Relaxed structures: In4GaAlN6

The amount of Sn in In4GaAlN6 was varied, by putting it in place of one In atom (site 1 of 4) in cells of 48 and 12 atoms. In each cell the atoms and the lattice relaxed.

In4GaAlN6 (P3m1), relaxed in LDA (Quantum ESPRESSO):
{"group": "P3m1", "cell": {"a": 3.362, "c": 16.532}, "sites": [["Al", "1b", "1/3", "2/3", 0.3313], ["Ga", "1b", "1/3", "2/3", 0.0069], ["In", "1b", "1/3", "2/3", 0.6666], ["In", "1c", "2/3", "1/3", 0.1695], ["In", "1c", "2/3", "1/3", 0.4908], ["In", "1c", "2/3", "1/3", 0.8426], ["N", "1b", "1/3", "2/3", 0.1224], ["N", "1b", "1/3", "2/3", 0.4435], ["N", "1b", "1/3", "2/3", 0.7949], ["N", "1c", "2/3", "1/3", 0.2999], ["N", "1c", "2/3", "1/3", 0.6191], ["N", "1c", "2/3", "1/3", 0.9726]]}

Sn substituting for In (site 1 of 4) in In4GaAlN6 (P3m1), 6.25% Sn, relaxed in LDA (Quantum ESPRESSO):
{"group": "P3m1", "cell": {"a": 6.729, "c": 16.575}, "sites": [["Al", "1b", "1/3", "2/3", 0.3322], ["Al", "3d", 0.3377, 0.1688, 0.3316], ["Ga", "1b", "1/3", "2/3", 0.0063], ["Ga", "3d", 0.3332, 0.1666, 0.0049], ["In", "1a", 0, 0, 0.4921], ["In", "1a", 0, 0, 0.8419], ["In", "1b", "1/3", "2/3", 0.6668], ["In", "3d", 0.0002, 0.5001, 0.8424], ["In", "3d", 0.0019, 0.5009, 0.1701], ["In", "3d", 0.3336, 0.1668, 0.667], ["In", "3d", 0.5001, 0.0001, 0.4915], ["N", "1a", 0, 0, 0.2953], ["N", "1a", 0, 0, 0.6194], ["N", "1a", 0, 0, 0.9734], ["N", "1b", "1/3", "2/3", 0.1223], ["N", "1b", "1/3", "2/3", 0.4433], ["N", "1b", "1/3", "2/3", 0.7953], ["N", "3d", 0.3273, 0.1636, 0.123], ["N", "3d", 0.3323, 0.1661, 0.4426], ["N", "3d", 0.3337, 0.1668, 0.7954], ["N", "3d", 0.5001, 0.0001, 0.619], ["N", "3d", 0.5002, 0.0004, 0.2996], ["N", "3d", 0.5004, 0.0007, 0.9739], ["Sn", "1a", 0, 0, 0.1683]]}

Sn substituting for In (site 1 of 4) in In4GaAlN6 (P3m1), 25% Sn, relaxed in LDA (Quantum ESPRESSO):
12
Lattice="3.3638 0 0 -1.6819 2.9132 0 0 0 16.7778" pbc="T T T"
Ga 0 1.942 0.019
N 0 1.942 2.009
Sn 1.682 0.971 2.89
N 1.682 0.971 5.074
Al 0 1.942 5.627
N 0 1.942 7.464
In 1.682 0.971 8.281
N 1.682 0.971 10.39
In 0 1.942 11.189
N 0 1.942 13.32
In 1.682 0.971 14.094
N 1.682 0.971 16.283
